Relaxed structures: ZrMoSe4

Sheets with different numbers of (100) layers were taken from layered ZrMoSe4, stacked as in the bulk. Indices refer to the conventional cell of the ordered crystal (Cm). On the hexagonal axes of the simpler crystal in which Zr and Mo aren't told apart, (100) is of the type {0001}. Each sheet stands free in vacuum, and its atoms and in-plane lattice relaxed.

A sheet of ZrMoSe4 (Cm), 1 layer, relaxed in PBE+D3(BJ) (VASP):
6
Lattice="6.0317 0 0 0 3.4455 0 0 0 16.4713" pbc="T T F"
Se 5.093 1.723 6.483
Se 1.917 0 6.597
Zr 4.105 0 8.234
Mo 0.974 1.723 8.234
Se 1.918 0 9.871
Se 5.093 1.723 9.985

A sheet of ZrMoSe4 (Cm), 2 layers, relaxed in PBE+D3(BJ) (VASP):
12
Lattice="6.0273 0 0 0 3.4405 0 0 0 22.6573" pbc="T T F"
Se 5.091 1.72 6.451
Se 1.904 0 6.579
Zr 4.1 0 8.193
Mo 0.962 1.72 8.228
Se 1.931 0 9.847
Se 5.09 1.72 9.949
Se 3.96 0 12.712
Se 0.811 1.72 12.803
Mo 5.882 0 14.418
Zr 2.973 1.72 14.464
Se 0.783 1.72 16.079
Se 3.982 0 16.203
